Crystal record: LaGdO2S (P3m1)

The starting structure is that of Gd2O2S (P-3m1), with half of the Gd replaced by La in one ordered arrangement.

How was it computed?
PBE: plane-wave DFT (VASP), gave the structure
HSE06: hybrid DFT (VASP), at the PBE geometry
MACE-MPA-0: machine-learned potential, relaxed for itself

Computing times, on virtual CPUs of a shared server
Method | k-points | One run
PBE (VASP) | 7×7×4 | 5 min on 6 CPUs
HSE06 (VASP) | 4×4×2 | 12 min on 4 CPUs
MACE-MPA-0 | n/a | under 1 s on 1 CPU
One run is the wall time to compute the 5-atom cell from scratch, at fixed geometry with those k-points, plus any analysis of its bands, orbitals and charges, which differs between methods.

The formation energy's elemental references include the S8 molecule. PBE: Without U the 4f levels lie too near the Fermi level. HSE06: An open 4f shell can settle in one of several states. The spins were started parallel, and another order may lie lower.

Where are the atoms?
The crystal is trigonal (P3m1). Its primitive cell in POSCAR format:
LaGdO2S
1.0
3.9714 0 0
-1.9857 3.4393 0
0 0 6.8162
O S La Gd
2 1 1 1
Direct
0.3333 0.6667 0.6352
0.6667 0.3333 0.3782
0 0 0.9894
0.3333 0.6667 0.2792
0.6667 0.3333 0.718

What is known of its stability?
At 0 K, MACE-MPA-0 finds no imaginary vibration in a supercell of 40 atoms.

What does the calculation predict?
Band gap (eV): PBE gives 2.42, HSE06 gives 4.24
Formation energy (eV/atom): PBE gives −3.159, MACE-MPA-0 gives −3.264
Spin moment per atom (μB): PBE gives 1.40, HSE06 gives 1.40
Volume per atom (Å³): PBE gives 18.62, MACE-MPA-0 gives 18.64
Bulk modulus (GPa): MACE-MPA-0 gives 104

In PBE the valence edge is mainly S p; the conduction edge is mainly Gd f. mBJ in the program VASP has no result, as it failed a test of convergence.